CdPb3TeSSe2 (Amm2)

This crystal was built from CdZn3S2Se2 (Amm2; itself made from CdZn3Se4 by substitution) by replacing 50% of the S by Te in an ordered pattern, then replacing Zn by Pb.

Method
We optimised the atoms and lattice with plane-wave r2SCAN in our DFT code, keeping the symmetry. For comparison we relaxed it with PBEsol (our DFT code) and the machine-learned potential SevenNet-0.

Computing times, on virtual CPUs of a shared AMD EPYC server
Method | k-points | One run
r2SCAN (our DFT code) | 9×6×6 | 3.9 min on 1 CPU
PBEsol (our DFT code) | 9×6×6 | 2.3 min on 1 CPU
r2SCAN+rVV10+SOC (our DFT code) | 9×6×6 | 2.4 min on 4 CPUs
MGGAC (VASP) | 9×6×6 | not given
HISS+SOC (our DFT code) | 5×3×3 | 3.8 min on 8 CPUs
HSE06 (VASP) | 8×6×6 | not given
SevenNet-0 | n/a | under 1 s on 1 CPU
One run is the wall time to compute the 8-atom cell from scratch, at fixed geometry with those k-points, plus any analysis of its bands, orbitals and charges, which differs between methods. HSE06 (VASP) takes its exact exchange from every second k-point along each axis.

The cell's proportions changed by 93% as it relaxed. A machine-learned potential finds that this structure, once disturbed, distorts and gains at least 8 meV per atom. The formation energy's elemental references include the S8 molecule.

Structure
Orthorhombic, Amm2 (No. 38), with a = 6.006 Å, b = 8.766 Å, c = 9.101 Å
Te 2b (1/2, 0, 0.419)
S 2b (1/2, 0, 0.907)
Pb 2a (0, 0, 0.945), 4e (1/2, 0.267, 0.196)
Se 4d (0, 0.247, 0.167)
Cd 2a (0, 0, 0.502)

Cd has 2 Se at 2.68 and 2 Te at 3.10 Å.

Properties
Property | r2SCAN | PBEsol | SevenNet-0
Formation energy (eV/atom) | −0.581 | −0.432 | −0.475
Volume per atom (Å³) | 29.95 | 28.28 | 30.05
Highest TO phonon at Γ (cm⁻¹) | 159 | 139 | 136

It has no band gap in r2SCAN. It has none in HSE06 either.

Stability
At 0 K, r2SCAN finds no imaginary vibration at the zone centre, though SevenNet-0 finds it unstable, with imaginary vibration at the zone centre (down to 36i cm⁻¹).